Relaxed structures from a DFT study of Ir on Zn's site in ZnO (P63mc)

They can include metastable forms and reference structures, such as a clean host or a free molecule. Learned potentials proposed many of the starting structures, and made any amorphous part.

A periodic cell (IrO36Zn35, charge +1), relaxed in r2SCAN:
72
Lattice="9.7064 0 0 4.8532 8.406 0 0 0 10.4233" pbc="T T T"
Zn 4.904 4.709 0.004
Zn 8.112 4.672 0.009
Zn 6.463 7.517 0.007
Zn 9.693 7.476 0.012
Zn 6.278 1.939 0.051
Zn 3.195 1.958 0.057
Zn 11.378 4.616 0.063
Zn 12.9 7.276 0.055
O 9.829 1.959 1.821
O 3.306 1.927 2.009
O 6.505 1.898 1.992
O 4.903 4.71 1.976
O 8.126 4.707 1.969
O 11.402 4.719 2.015
O 6.51 7.514 1.966
O 9.73 7.497 1.982
O 12.978 7.5 1.993
Zn 4.883 0.942 2.633
Zn 1.691 0.971 2.567
Zn 8.16 0.982 2.56
Zn 6.515 3.781 2.623
Zn 9.758 3.807 2.571
Zn 4.909 6.57 2.619
Zn 8.111 6.567 2.627
Zn 11.338 6.578 2.635
Zn 3.3 3.782 2.663
O 1.642 0.969 4.539
O 8.126 0.967 4.538
O 9.733 3.766 4.543
O 4.863 0.949 4.601
O 3.266 3.764 4.631
O 6.512 3.778 4.591
O 4.903 6.574 4.587
O 8.108 6.562 4.606
O 11.335 6.553 4.602
Zn 3.25 1.89 5.239
Zn 6.486 1.901 5.157
Zn 9.746 1.908 5.171
Zn 4.891 4.708 5.217
Zn 8.135 4.695 5.244
Zn 11.343 4.687 5.242
Zn 6.507 7.526 5.237
Zn 9.729 7.492 5.246
Zn 12.97 7.484 5.155
O 6.43 1.89 7.147
O 12.929 7.436 7.143
O 3.201 1.883 7.224
O 9.686 1.872 7.152
O 4.87 4.692 7.192
O 8.129 4.667 7.237
O 11.305 4.653 7.226
O 6.478 7.531 7.231
O 9.707 7.487 7.222
Zn 8.04 0.911 7.58
Zn 4.829 0.949 7.819
Zn 6.478 3.746 7.796
Zn 3.253 3.763 7.816
Zn 11.309 6.527 7.819
Zn 4.858 6.557 7.792
Zn 8.086 6.55 7.824
Zn 1.586 0.984 7.866
Zn 9.72 3.704 7.874
O 7.71 0.713 9.612
O 4.745 0.947 9.807
O 6.501 3.744 9.78
O 3.294 3.781 9.791
O 8.067 6.546 9.805
O 11.269 6.459 9.805
O 4.866 6.572 9.776
O 1.492 1.102 9.91
O 9.781 3.585 9.917
Ir 9.242 1.624 10.283

A periodic cell (IrO36Zn35, charge +1, atomic moments summing to 3.7 μB), relaxed in r2SCAN:
72
Lattice="9.7064 0 0 4.8532 8.406 0 0 0 10.4233" pbc="T T T"
Zn 3.211 1.887 0.012
Zn 6.382 1.889 0.047
Zn 4.909 4.661 0.004
Zn 8.039 4.768 0.047
Zn 6.458 7.522 0.006
Zn 9.716 7.484 0.012
Zn 11.483 4.737 0.072
Zn 12.972 7.314 0.069
O 3.234 1.876 1.974
O 6.463 1.867 1.996
O 9.677 1.896 1.951
O 4.872 4.669 1.973
O 8.094 4.695 1.996
O 11.346 4.678 2.012
O 6.47 7.489 1.97
O 9.716 7.477 1.98
O 12.955 7.462 2.01
Zn 4.833 0.929 2.623
Zn 8.069 0.925 2.627
Zn 1.602 0.954 2.566
Zn 3.263 3.732 2.625
Zn 6.481 3.738 2.63
Zn 9.71 3.77 2.627
Zn 4.88 6.528 2.624
Zn 8.088 6.573 2.621
Zn 11.316 6.55 2.641
O 1.617 0.955 4.546
O 4.856 0.943 4.592
O 8.099 0.948 4.592
O 3.261 3.744 4.591
O 6.492 3.745 4.597
O 9.721 3.756 4.593
O 4.878 6.546 4.59
O 8.101 6.562 4.59
O 11.334 6.557 4.603
Zn 3.235 1.874 5.206
Zn 6.47 1.877 5.209
Zn 9.723 1.884 5.193
Zn 4.875 4.682 5.22
Zn 8.101 4.7 5.209
Zn 11.357 4.687 5.197
Zn 6.486 7.504 5.206
Zn 9.719 7.487 5.234
Zn 12.966 7.476 5.198
O 3.229 1.873 7.187
O 6.465 1.868 7.199
O 9.694 1.886 7.181
O 4.871 4.67 7.196
O 8.093 4.695 7.199
O 11.351 4.679 7.183
O 6.471 7.497 7.188
O 9.715 7.477 7.209
O 12.956 7.458 7.183
Zn 8.07 0.912 7.719
Zn 9.722 3.779 7.717
Zn 1.617 0.949 7.805
Zn 4.837 0.936 7.818
Zn 3.256 3.737 7.81
Zn 6.482 3.738 7.805
Zn 4.87 6.533 7.807
Zn 11.329 6.543 7.815
Zn 8.085 6.568 7.818
O 7.985 0.756 9.802
O 4.82 0.945 9.798
O 1.553 1 9.799
O 3.284 3.742 9.79
O 6.522 3.724 9.791
O 9.815 3.929 9.8
O 4.89 6.523 9.788
O 11.326 6.546 9.795
O 8.076 6.59 9.797
Ir 9.367 2.074 10.195

A periodic cell (IrO36Zn35, charge +2, atomic moments summing to 0.9 μB), relaxed in r2SCAN:
72
Lattice="9.7064 0 0 4.8532 8.406 0 0 0 10.4233" pbc="T T T"
Zn 8.11 4.718 0.034
Zn 6.503 7.473 0.034
Zn 6.349 1.915 0.06
Zn 3.329 1.978 0.06
Zn 11.469 4.71 0.061
Zn 12.928 7.315 0.064
O 9.635 1.844 1.771
O 4.882 4.684 1.948
O 3.232 1.899 2.004
O 6.434 1.877 2.004
O 8.094 4.682 1.983
O 11.348 4.661 2.004
O 12.935 7.431 2.006
O 6.475 7.489 1.983
O 9.702 7.473 1.958
Zn 8.031 0.898 2.545
Zn 1.603 0.959 2.521
Zn 9.711 3.731 2.521
Zn 4.822 0.913 2.629
Zn 3.286 3.768 2.632
Zn 6.475 3.75 2.624
Zn 4.875 6.529 2.624
Zn 11.289 6.529 2.631
Zn 8.092 6.551 2.625
O 1.594 0.946 4.542
O 9.7 3.735 4.542
O 4.827 0.932 4.592
O 8.059 0.92 4.564
O 6.479 3.745 4.587
O 3.25 3.752 4.593
O 4.865 6.54 4.587
O 8.085 6.548 4.591
O 11.303 6.536 4.592
Zn 9.671 1.867 4.867
Zn 3.221 1.887 5.185
Zn 6.432 1.885 5.183
Zn 4.867 4.678 5.225
Zn 8.082 4.687 5.197
Zn 11.334 4.671 5.184
Zn 12.94 7.434 5.18
Zn 6.472 7.477 5.2
Zn 9.7 7.479 5.22
O 3.192 1.881 7.167
O 6.422 1.872 7.165
O 11.321 4.636 7.164
O 4.875 4.673 7.2
O 8.103 4.661 7.185
O 12.929 7.417 7.16
O 6.461 7.497 7.187
O 9.696 7.471 7.196
Zn 7.916 0.823 7.745
Zn 1.654 0.917 7.804
Zn 4.803 0.933 7.786
Zn 3.253 3.747 7.796
Zn 6.482 3.729 7.806
Zn 9.714 3.795 7.801
Zn 4.856 6.534 7.806
Zn 8.076 6.537 7.789
Zn 11.295 6.505 7.782
O 9.602 1.821 8.005
O 4.821 0.943 9.772
O 6.555 3.727 9.788
O 3.317 3.785 9.774
O 11.309 6.516 9.767
O 4.889 6.589 9.788
O 8.089 6.552 9.773
O 7.909 0.807 9.856
O 1.662 1.066 9.891
O 9.847 3.743 9.882
Ir 9.559 1.8 10.098
Zn 4.949 4.706 10.404
Zn 9.712 7.481 10.414

A periodic cell (IrO36Zn35, charge +3), relaxed in HSE06:
72
Lattice="9.7064 0 0 4.8532 8.406 0 0 0 10.4233" pbc="T T T"
Zn 9.703 7.476 0.002
Zn 3.36 1.942 0.068
Zn 6.338 1.94 0.067
Zn 11.445 4.748 0.067
Zn 7.963 4.752 0.065
Zn 6.475 7.329 0.066
Zn 12.933 7.329 0.066
O 9.7 1.87 1.721
O 4.848 4.673 1.936
O 3.245 1.881 1.99
O 6.451 1.881 1.991
O 8.068 4.68 1.988
O 11.336 4.679 1.989
O 6.465 7.457 1.988
O 9.702 7.474 1.961
O 12.939 7.457 1.989
Zn 1.638 0.921 2.519
Zn 8.055 0.919 2.524
Zn 9.701 3.769 2.519
Zn 4.847 0.912 2.639
Zn 3.254 3.752 2.634
Zn 6.441 3.753 2.633
Zn 4.848 6.513 2.632
Zn 8.104 6.552 2.64
Zn 11.298 6.551 2.639
O 1.615 0.937 4.534
O 8.087 0.939 4.537
O 9.703 3.741 4.534
O 4.851 0.931 4.596
O 3.238 3.743 4.59
O 6.466 3.744 4.589
O 4.853 6.538 4.589
O 8.094 6.547 4.596
O 11.316 6.546 4.595
Zn 9.705 1.874 4.81
Zn 3.248 1.882 5.176
Zn 6.454 1.884 5.177
Zn 4.852 4.675 5.22
Zn 8.072 4.684 5.179
Zn 11.338 4.683 5.177
Zn 6.47 7.459 5.178
Zn 9.706 7.478 5.223
Zn 12.942 7.458 5.177
O 3.221 1.873 7.172
O 6.472 1.874 7.172
O 4.848 4.671 7.197
O 8.084 4.663 7.175
O 11.318 4.662 7.172
O 6.459 7.478 7.175
O 9.702 7.474 7.2
O 12.944 7.476 7.172
Zn 1.692 0.89 7.723
Zn 8.001 0.888 7.718
Zn 9.701 3.829 7.723
Zn 4.846 0.934 7.772
Zn 3.236 3.741 7.78
Zn 6.458 3.741 7.782
Zn 4.848 6.531 7.782
Zn 8.085 6.54 7.772
Zn 11.317 6.539 7.772
O 9.699 1.867 8.038
O 4.848 0.936 9.769
O 3.221 3.733 9.771
O 6.484 3.732 9.773
O 8.09 6.544 9.765
O 11.318 6.54 9.768
O 4.851 6.559 9.773
O 1.581 0.968 9.915
O 8.108 0.954 9.911
O 9.71 3.691 9.911
Ir 9.698 1.861 10.083
Zn 4.852 4.675 10.394

A periodic cell (IrO36Zn35, charge +2, net moment 1 μB), relaxed in HSE06:
72
Lattice="9.7064 0 0 4.8532 8.406 0 0 0 10.4233" pbc="T T T"
Zn 11.329 4.719 0.029
Zn 12.924 7.446 0.03
Zn 3.356 1.91 0.058
Zn 6.387 1.967 0.059
Zn 7.954 4.713 0.061
Zn 6.488 7.317 0.068
O 9.769 1.848 1.756
O 3.27 1.877 2
O 6.471 1.893 2.001
O 4.829 4.679 1.952
O 8.062 4.665 2.005
O 11.321 4.68 1.976
O 6.477 7.431 2.008
O 9.71 7.473 1.966
O 12.94 7.478 1.977
Zn 1.672 0.899 2.528
Zn 8.096 0.946 2.505
Zn 9.7 3.74 2.506
Zn 4.876 0.915 2.634
Zn 3.231 3.749 2.622
Zn 6.426 3.76 2.636
Zn 4.837 6.525 2.626
Zn 8.12 6.532 2.637
Zn 11.316 6.549 2.622
O 1.644 0.921 4.55
O 8.112 0.946 4.532
O 9.712 3.729 4.532
O 4.877 0.928 4.597
O 3.231 3.74 4.588
O 6.46 3.748 4.598
O 4.85 6.542 4.59
O 8.114 6.534 4.598
O 11.333 6.544 4.591
Zn 9.739 1.863 4.832
Zn 3.272 1.879 5.183
Zn 6.482 1.883 5.185
Zn 4.842 4.678 5.224
Zn 8.084 4.667 5.184
Zn 11.331 4.681 5.192
Zn 6.484 7.44 5.181
Zn 9.72 7.474 5.226
Zn 12.947 7.476 5.193
O 3.268 1.869 7.169
O 6.506 1.88 7.172
O 8.088 4.643 7.168
O 4.83 4.677 7.199
O 11.305 4.664 7.183
O 6.481 7.437 7.166
O 9.712 7.473 7.202
O 12.949 7.504 7.185
Zn 1.775 0.837 7.772
Zn 4.89 0.935 7.791
Zn 8.045 0.921 7.8
Zn 3.222 3.732 7.798
Zn 6.449 3.749 7.796
Zn 9.694 3.813 7.805
Zn 4.85 6.54 7.799
Zn 8.107 6.512 7.792
Zn 11.332 6.543 7.789
O 9.796 1.839 8.028
O 4.886 0.941 9.778
O 3.168 3.724 9.784
O 6.405 3.776 9.777
O 8.107 6.52 9.774
O 4.829 6.578 9.784
O 11.327 6.551 9.777
O 1.746 0.823 9.88
O 8.075 1.05 9.895
O 9.585 3.74 9.889
Ir 9.83 1.822 10.09
Zn 4.779 4.698 10.406
Zn 9.702 7.48 10.42

A periodic cell (IrO36Zn35, charge +1, net moment 2 μB), relaxed in HSE06:
72
Lattice="9.7064 0 0 4.8532 8.406 0 0 0 10.4233" pbc="T T T"
Zn 3.24 1.885 0.009
Zn 6.423 1.867 0.034
Zn 8.085 4.735 0.033
Zn 6.478 7.487 0.007
Zn 11.466 4.729 0.062
Zn 12.973 7.339 0.062
O 9.629 1.927 1.808
O 3.208 1.886 1.982
O 6.457 1.876 1.996
O 4.871 4.675 1.967
O 8.088 4.702 1.994
O 11.341 4.683 2.016
O 6.456 7.51 1.98
O 9.705 7.488 1.972
O 12.951 7.473 2.016
Zn 4.825 0.942 2.611
Zn 8.05 0.93 2.622
Zn 1.581 0.969 2.573
Zn 3.263 3.749 2.623
Zn 6.478 3.747 2.621
Zn 9.703 3.791 2.619
Zn 4.869 6.53 2.621
Zn 8.081 6.58 2.612
Zn 11.307 6.56 2.629
O 4.845 0.949 4.583
O 1.569 0.981 4.56
O 8.108 0.959 4.595
O 6.487 3.748 4.591
O 9.71 3.733 4.592
O 3.254 3.754 4.589
O 4.865 6.543 4.588
O 8.089 6.567 4.584
O 11.321 6.558 4.594
Zn 3.223 1.884 5.19
Zn 6.46 1.882 5.203
Zn 4.871 4.681 5.225
Zn 8.092 4.702 5.206
Zn 11.344 4.688 5.194
Zn 6.47 7.505 5.19
Zn 9.708 7.492 5.223
Zn 12.954 7.472 5.193
Zn 9.693 1.895 5.291
O 3.228 1.881 7.169
O 6.462 1.867 7.188
O 4.881 4.667 7.2
O 8.098 4.694 7.191
O 11.358 4.684 7.174
O 12.956 7.449 7.173
O 6.467 7.489 7.17
O 9.713 7.481 7.199
O 9.669 1.898 7.354
Zn 1.646 0.929 7.799
Zn 4.834 0.943 7.81
Zn 8.024 0.876 7.769
Zn 3.259 3.741 7.809
Zn 6.495 3.733 7.811
Zn 9.734 3.831 7.78
Zn 4.871 6.533 7.81
Zn 11.329 6.544 7.813
Zn 8.082 6.565 7.809
O 8.007 0.777 9.815
O 1.64 0.943 9.775
O 4.844 0.944 9.791
O 3.288 3.741 9.792
O 6.543 3.712 9.796
O 9.817 3.893 9.822
O 4.891 6.518 9.793
O 11.335 6.545 9.794
O 8.092 6.565 9.789
Ir 9.491 1.995 10.225
Zn 4.921 4.65 10.415
Zn 9.719 7.482 10.418

A periodic cell (IrO36Zn35, net moment 3 μB), relaxed in HSE06:
72
Lattice="9.7064 0 0 4.8532 8.406 0 0 0 10.4233" pbc="T T T"
Ir 10.009 1.708 0.195
O 3.215 1.875 1.97
O 6.431 1.881 1.974
O 4.841 4.679 1.972
O 8.06 4.697 1.973
O 11.313 4.683 1.978
O 6.455 7.486 1.969
O 9.697 7.478 1.971
O 12.925 7.475 1.979
O 9.575 1.942 2.175
Zn 1.597 0.945 2.601
Zn 4.829 0.934 2.598
Zn 3.223 3.749 2.594
Zn 6.459 3.743 2.605
Zn 4.835 6.544 2.596
Zn 11.311 6.544 2.608
Zn 8.077 6.557 2.595
Zn 7.984 0.902 2.651
Zn 9.682 3.839 2.651
O 1.611 0.945 4.573
O 4.852 0.936 4.572
O 8.061 0.929 4.616
O 6.468 3.744 4.584
O 3.231 3.754 4.569
O 9.701 3.77 4.616
O 4.841 6.544 4.571
O 8.092 6.546 4.57
O 11.32 6.546 4.586
Zn 3.242 1.885 5.17
Zn 6.454 1.882 5.228
Zn 9.683 1.886 5.17
Zn 4.851 4.679 5.205
Zn 8.074 4.688 5.226
Zn 11.33 4.684 5.226
Zn 6.467 7.469 5.17
Zn 9.705 7.479 5.214
Zn 12.937 7.47 5.228
O 3.268 1.879 7.143
O 6.481 7.439 7.143
O 6.48 1.87 7.197
O 9.711 1.865 7.152
O 4.859 4.668 7.181
O 8.093 4.663 7.195
O 11.33 4.668 7.197
O 9.714 7.47 7.191
O 12.947 7.472 7.2
Zn 1.638 0.922 7.655
Zn 4.861 0.932 7.817
Zn 8.107 0.942 7.825
Zn 3.243 3.733 7.807
Zn 6.473 3.736 7.821
Zn 9.71 3.717 7.818
Zn 4.861 6.535 7.805
Zn 8.096 6.532 7.817
Zn 11.329 6.535 7.831
O 1.81 0.827 9.61
O 4.892 0.93 9.793
O 8.097 0.929 9.794
O 3.255 3.737 9.785
O 6.478 3.739 9.797
O 9.722 3.744 9.787
O 4.868 6.531 9.784
O 8.119 6.517 9.792
O 11.349 6.531 9.805
Zn 3.297 1.884 10.413
Zn 6.507 1.875 10.419
Zn 8.108 4.647 10.419
Zn 4.866 4.67 10.418
Zn 11.335 4.657 10.418
Zn 6.495 7.418 10.413
Zn 9.73 7.466 10.412
Zn 12.966 7.48 10.419

A periodic cell (IrO36Zn35, charge -1, net moment 2 μB), relaxed in HSE06:
72
Lattice="9.7064 0 0 4.8532 8.406 0 0 0 10.4233" pbc="T T T"
Zn 6.508 1.894 0.03
Zn 11.313 4.639 0.014
Zn 4.853 4.685 0.015
Zn 8.095 4.654 0.032
Zn 9.715 7.484 0
Zn 12.976 7.523 0.014
Ir 10.282 1.558 0.097
Zn 3.272 1.922 0.072
Zn 6.455 7.427 0.078
O 6.428 1.904 2.009
O 9.538 1.982 2.008
O 4.842 4.692 1.995
O 8.049 4.712 2.011
O 11.326 4.704 2.005
O 9.714 7.483 1.992
O 12.927 7.479 2.004
O 3.286 1.901 2.06
O 6.48 7.435 2.063
Zn 1.565 0.981 2.476
Zn 4.863 0.927 2.643
Zn 8.029 0.939 2.595
Zn 3.225 3.77 2.625
Zn 6.456 3.758 2.636
Zn 9.687 3.81 2.594
Zn 4.829 6.551 2.625
Zn 8.113 6.555 2.643
Zn 11.32 6.555 2.637
O 1.599 0.964 4.508
O 4.868 0.933 4.62
O 8.063 0.946 4.584
O 3.227 3.78 4.602
O 6.466 3.757 4.62
O 9.7 3.783 4.583
O 4.827 6.553 4.602
O 8.112 6.554 4.618
O 11.318 6.561 4.622
Zn 3.234 1.891 5.13
Zn 9.683 1.903 5.14
Zn 6.467 7.492 5.128
Zn 4.849 4.692 5.238
Zn 11.312 4.692 5.245
Zn 12.933 7.502 5.247
Zn 6.47 1.888 5.252
Zn 8.087 4.69 5.252
Zn 9.71 7.489 5.277
O 3.269 1.9 7.109
O 9.69 1.891 7.118
O 6.47 7.442 7.105
O 6.477 1.88 7.221
O 4.853 4.682 7.206
O 8.09 4.677 7.22
O 11.312 4.681 7.217
O 12.938 7.498 7.219
O 9.701 7.487 7.25
Zn 1.623 0.94 7.572
Zn 3.229 3.739 7.821
Zn 6.47 3.748 7.85
Zn 4.858 6.558 7.821
Zn 4.842 0.964 7.861
Zn 8.115 0.969 7.892
Zn 9.7 3.715 7.893
Zn 8.067 6.549 7.861
Zn 11.329 6.546 7.872
O 1.96 0.731 9.478
O 4.869 0.965 9.836
O 8.071 0.96 9.837
O 3.258 3.76 9.791
O 6.459 3.758 9.82
O 9.687 3.78 9.833
O 4.854 6.53 9.791
O 8.087 6.535 9.834
O 11.346 6.543 9.84

A periodic cell (IrO36Zn35, charge +1), relaxed in HSE06:
72
Lattice="9.7064 0 0 4.8532 8.406 0 0 0 10.4233" pbc="T T T"
Zn 6.288 1.933 0.044
Zn 3.201 1.955 0.048
Zn 4.903 4.707 0.005
Zn 8.109 4.669 0.015
Zn 12.9 7.291 0.049
Zn 6.464 7.512 0.015
Zn 9.691 7.477 0.011
Zn 11.375 4.62 0.051
O 9.811 1.947 1.81
O 3.295 1.922 2.003
O 6.504 1.898 1.986
O 4.902 4.709 1.979
O 8.127 4.705 1.976
O 11.392 4.715 2.007
O 6.507 7.51 1.976
O 9.732 7.499 1.984
O 12.975 7.503 1.989
Zn 4.881 0.947 2.634
Zn 1.682 0.969 2.577
Zn 8.145 0.978 2.569
Zn 6.512 3.778 2.624
Zn 9.757 3.8 2.578
Zn 4.901 6.569 2.625
Zn 8.115 6.567 2.634
Zn 11.338 6.575 2.636
Zn 3.294 3.781 2.653
O 8.121 0.965 4.546
O 1.635 0.966 4.551
O 4.86 0.953 4.601
O 3.268 3.768 4.622
O 6.509 3.773 4.593
O 9.731 3.756 4.552
O 4.894 6.569 4.593
O 8.105 6.562 4.612
O 11.332 6.556 4.602
Zn 3.247 1.894 5.224
Zn 6.479 1.901 5.16
Zn 9.741 1.903 5.18
Zn 4.891 4.703 5.221
Zn 8.132 4.693 5.231
Zn 11.341 4.686 5.224
Zn 6.5 7.519 5.229
Zn 9.724 7.496 5.234
Zn 12.964 7.481 5.16
O 6.43 1.892 7.149
O 12.934 7.442 7.148
O 3.206 1.883 7.211
O 9.686 1.871 7.168
O 4.876 4.693 7.199
O 8.127 4.671 7.228
O 11.312 4.655 7.211
O 6.478 7.525 7.227
O 9.71 7.486 7.213
Zn 8.035 0.914 7.589
Zn 4.83 0.949 7.816
Zn 6.484 3.747 7.802
Zn 3.257 3.76 7.811
Zn 11.316 6.529 7.817
Zn 4.859 6.559 7.802
Zn 8.089 6.552 7.824
Zn 1.594 0.981 7.851
Zn 9.724 3.714 7.857
O 7.765 0.747 9.638
O 4.754 0.945 9.807
O 6.502 3.742 9.789
O 3.292 3.781 9.791
O 8.066 6.542 9.81
O 11.273 6.469 9.806
O 4.865 6.573 9.789
O 1.489 1.102 9.909
O 9.78 3.576 9.913
Ir 9.278 1.64 10.285

A periodic cell (IrO36Zn35, charge +1, net moment 2 μB), relaxed in HSE06:
72
Lattice="9.7064 0 0 4.8532 8.406 0 0 0 10.4233" pbc="T T T"
Zn 3.217 1.887 0.016
Zn 6.384 1.887 0.033
Zn 4.899 4.662 0.001
Zn 8.044 4.763 0.032
Zn 6.462 7.509 0.013
Zn 9.712 7.487 0.007
Zn 11.455 4.735 0.06
Zn 12.964 7.346 0.06
O 3.235 1.879 1.981
O 6.472 1.868 1.985
O 9.693 1.888 1.961
O 4.873 4.671 1.973
O 8.1 4.689 1.985
O 11.344 4.679 2.008
O 6.472 7.488 1.979
O 9.713 7.481 1.98
O 12.955 7.468 2.008
Zn 1.617 0.947 2.593
Zn 4.843 0.935 2.62
Zn 8.075 0.928 2.629
Zn 3.263 3.74 2.625
Zn 6.485 3.741 2.618
Zn 9.713 3.768 2.628
Zn 4.875 6.531 2.625
Zn 8.092 6.565 2.62
Zn 11.317 6.553 2.633
O 4.854 0.945 4.591
O 8.094 0.942 4.599
O 1.616 0.953 4.573
O 3.257 3.746 4.593
O 6.488 3.745 4.588
O 9.717 3.755 4.599
O 4.872 6.542 4.593
O 8.095 6.56 4.59
O 11.328 6.554 4.597
Zn 3.237 1.879 5.21
Zn 6.466 1.881 5.205
Zn 9.714 1.882 5.196
Zn 4.872 4.678 5.222
Zn 8.091 4.698 5.205
Zn 11.353 4.687 5.2
Zn 6.479 7.495 5.211
Zn 9.714 7.487 5.224
Zn 12.958 7.466 5.2
O 3.228 1.878 7.192
O 6.463 1.873 7.194
O 9.69 1.889 7.199
O 4.872 4.672 7.2
O 8.091 4.695 7.194
O 11.353 4.684 7.185
O 6.469 7.494 7.192
O 9.715 7.48 7.201
O 12.954 7.458 7.185
Zn 8.063 0.911 7.706
Zn 9.723 3.787 7.706
Zn 1.617 0.948 7.797
Zn 4.839 0.94 7.811
Zn 3.255 3.742 7.813
Zn 6.485 3.74 7.806
Zn 4.869 6.536 7.812
Zn 11.328 6.547 7.816
Zn 8.087 6.566 7.811
O 8.004 0.797 9.789
O 4.822 0.946 9.794
O 1.566 0.987 9.799
O 3.273 3.743 9.797
O 6.521 3.724 9.794
O 9.796 3.893 9.788
O 4.882 6.529 9.796
O 8.079 6.585 9.793
O 11.326 6.551 9.798
Ir 9.432 2.036 10.231

A periodic cell (IrO36Zn35, charge -1), relaxed in HSE06:
72
Lattice="9.7064 0 0 4.8532 8.406 0 0 0 10.4233" pbc="T T T"
Zn 6.472 1.86 0.005
Zn 4.877 4.68 0.028
Zn 3.233 1.956 0.095
Zn 8.067 4.614 0.088
Zn 11.357 4.596 0.052
Zn 6.458 7.334 0.065
O 9.643 2.065 1.905
O 6.468 1.925 1.994
O 4.867 4.72 2.008
O 11.358 4.74 2.034
O 6.473 7.515 2.027
O 9.719 7.501 1.992
O 12.949 7.515 1.987
O 3.335 1.933 2.112
O 8.048 4.753 2.051
Zn 8.114 1 2.502
Zn 1.607 1.052 2.476
Zn 4.907 0.943 2.644
Zn 9.704 3.869 2.615
Zn 4.844 6.584 2.615
Zn 8.101 6.61 2.65
Zn 11.339 6.597 2.635
Zn 3.249 3.799 2.658
Zn 6.465 3.767 2.652
O 1.599 0.976 4.505
O 8.085 0.962 4.515
O 4.875 0.936 4.621
O 3.229 3.79 4.636
O 6.478 3.766 4.629
O 9.703 3.792 4.592
O 4.837 6.561 4.584
O 8.109 6.561 4.622
O 11.317 6.564 4.62
Zn 3.239 1.889 5.146
Zn 9.687 1.91 5.144
Zn 6.467 7.508 5.134
Zn 6.489 1.885 5.228
Zn 4.86 4.706 5.243
Zn 12.938 7.521 5.207
Zn 8.095 4.698 5.275
Zn 11.31 4.702 5.274
Zn 9.713 7.495 5.284
O 3.224 1.873 7.125
O 9.658 1.868 7.113
O 6.463 7.416 7.1
O 6.44 1.871 7.191
O 4.852 4.671 7.205
O 12.923 7.455 7.175
O 8.108 4.648 7.253
O 11.276 4.646 7.252
O 9.691 7.477 7.256
Zn 1.581 0.911 7.613
Zn 3.226 3.722 7.814
Zn 6.462 3.727 7.842
Zn 4.843 6.547 7.818
Zn 8.071 0.929 7.854
Zn 4.816 0.957 7.868
Zn 9.689 3.661 7.944
Zn 8.061 6.535 7.861
Zn 11.318 6.529 7.875
O 1.864 0.586 9.511
O 7.918 0.845 9.745
O 4.797 0.963 9.844
O 6.465 3.736 9.815
O 3.305 3.799 9.769
O 4.834 6.519 9.792
O 8.103 6.462 9.836
O 11.294 6.476 9.842
O 9.671 3.672 9.961
Ir 10.428 1.812 10.418
Zn 9.699 7.482 10.421
Zn 12.931 7.482 10.414

A periodic cell (IrO36Zn35, net moment 1 μB), relaxed in HSE06:
72
Lattice="9.7064 0 0 4.8532 8.406 0 0 0 10.4233" pbc="T T T"
Zn 3.346 1.907 0.046
Zn 6.526 1.877 0.009
Zn 11.329 4.642 0.026
Zn 4.835 4.668 0.005
Zn 6.488 7.288 0.046
Zn 8.051 4.608 0.062
O 9.614 2.011 1.872
O 3.254 1.896 2.016
O 6.435 1.909 1.986
O 4.83 4.697 1.983
O 8.029 4.728 2.021
O 11.32 4.713 1.997
O 6.451 7.499 1.998
O 9.699 7.489 1.978
O 12.93 7.503 1.972
Zn 1.564 1.003 2.517
Zn 8.065 0.974 2.537
Zn 4.859 0.937 2.623
Zn 3.216 3.77 2.626
Zn 6.435 3.759 2.638
Zn 9.675 3.835 2.598
Zn 4.821 6.559 2.611
Zn 8.084 6.585 2.634
Zn 11.321 6.575 2.622
O 1.592 0.958 4.516
O 8.081 0.953 4.527
O 4.858 0.935 4.596
O 3.212 3.763 4.601
O 6.458 3.753 4.614
O 9.692 3.768 4.571
O 4.826 6.55 4.581
O 8.093 6.549 4.604
O 11.316 6.552 4.605
Zn 6.457 7.485 5.143
Zn 3.231 1.879 5.151
Zn 6.477 1.877 5.218
Zn 9.682 1.897 5.159
Zn 4.837 4.687 5.221
Zn 8.08 4.682 5.244
Zn 11.299 4.687 5.246
Zn 9.704 7.484 5.246
Zn 12.929 7.509 5.213
O 3.25 1.866 7.136
O 9.7 1.861 7.133
O 6.469 7.42 7.122
O 6.479 1.86 7.193
O 8.1 4.639 7.225
O 11.282 4.649 7.233
O 4.838 4.663 7.194
O 9.698 7.467 7.221
O 12.93 7.482 7.193
Zn 1.624 0.899 7.612
Zn 4.854 0.937 7.826
Zn 3.22 3.721 7.801
Zn 6.454 3.726 7.822
Zn 4.841 6.535 7.798
Zn 8.078 6.519 7.828
Zn 11.322 6.532 7.837
Zn 8.1 0.943 7.863
Zn 9.686 3.68 7.893
O 1.953 0.648 9.581
O 4.903 0.932 9.806
O 8.123 0.968 9.822
O 3.24 3.738 9.779
O 6.441 3.739 9.798
O 4.843 6.522 9.779
O 8.13 6.456 9.808
O 11.34 6.512 9.814
O 9.663 3.645 9.926
Ir 10.297 1.724 10.356
Zn 9.719 7.463 10.418
Zn 12.958 7.51 10.412
